SrLa2Ni3Ag3 (P-62m)

SrLa2Ni3Ag3 was derived from SrLa2Cu6 (P6/mmm) by replacing 50% of the Cu by Ag in an ordered pattern, then replacing Cu by Ni.

Method
r2SCAN: meta-GGA DFT (VASP), gave the structure
PBEsol: plane-wave DFT (VASP), relaxed for itself
PET-OMat-S: machine-learned potential, relaxed for itself

Computing times, on virtual CPUs of a shared Intel Xeon server
Method | k-points | One run
r2SCAN (VASP) | 5×5×8 | 3.3 min on 6 CPUs
PBEsol (VASP) | 5×5×8 | 3.1 min on 2 CPUs
PET-OMat-S | n/a | under 1 s on 1 CPU
One run is the wall time to compute the 9-atom cell from scratch, at fixed geometry with those k-points, plus any analysis of its bands, orbitals and charges, which differs between methods.

The properties listed below are for a state with no moment on Ni. The density of states is a broadened average over interpolated bands, and can be 20% or more from the value at the Fermi level itself.

Properties
Property | Method and value
Formation energy (eV/atom) | r2SCAN gives −0.139, PBEsol gives −0.127, PET-OMat-S gives −0.171
Volume per atom (Å³) | r2SCAN gives 22.39, PBEsol gives 21.55, PET-OMat-S gives 22.69
Bulk modulus (GPa) | PET-OMat-S gives 60
Density of states at E_F (states/eV per atom) | r2SCAN gives 0.46, PBEsol gives 0.50

It has no band gap in r2SCAN.

Stability
At 0 K, PET-OMat-S finds a vibration that is very soft or unstable.

Structure
The crystal is hexagonal, P-62m (No. 189), with a = 7.644 Å, c = 3.983 Å. Its sites are Ag 3g (0, 0.3164, 1/2); Ni 3g (0, 0.6437, 1/2); Sr 1a (0, 0, 0); La 2c (1/3, 2/3, 0).